Relaxed structures: Hf2Ti3N5

The amount of C in Hf2Ti3N5 was varied, by putting it in place of one N atom (next to 6 Hf) in cells of 30 and 10 atoms. In each cell the atoms and the lattice relaxed.

C substituting for N (next to 6 Hf) in Hf2Ti3N5 (R-3m), 6.67% C, relaxed in PBE (Quantum ESPRESSO):
{"group": "C2/m", "cell": {"a": 5.38, "b": 9.324, "c": 12.726, "beta": 98.04}, "sites": [["C", "2d", 0, 0.5, 0.5], ["Hf", "4i", 0.205, 0, 0.6075], ["Hf", "8j", 0.201, 0.3348, 0.6073], ["N", "4h", 0, 0.1666, 0.5], ["N", "4i", 0.0967, 0, 0.2867], ["N", "4i", 0.1987, 0.5, 0.0952], ["N", "8j", 0.0952, 0.3337, 0.2868], ["N", "8j", 0.1983, 0.1669, 0.0952], ["Ti", "2a", 0, 0, 0], ["Ti", "4g", 0, 0.3327, 0], ["Ti", "4i", 0.1044, 0.5, 0.812], ["Ti", "8j", 0.1031, 0.1665, 0.8099]]}

C substituting for N (next to 6 Hf) in Hf2Ti3N5 (R-3m), 20% C, relaxed in PBE (Quantum ESPRESSO) (doubtful):
10
Lattice="-1.5618 -2.7051 0 3.1236 0 0 0 1.8034 12.6005" pbc="T T T"
Ti 0 0 0
N 1.562 -0.902 1.198
Ti 0 -1.803 2.368
N 0 0 3.59
Hf 1.562 -0.902 4.957
C 1.562 0.902 6.3
Hf 0 0 7.644
N 1.562 -0.902 9.01
Ti 1.562 0.902 10.233
N 0 0 11.402
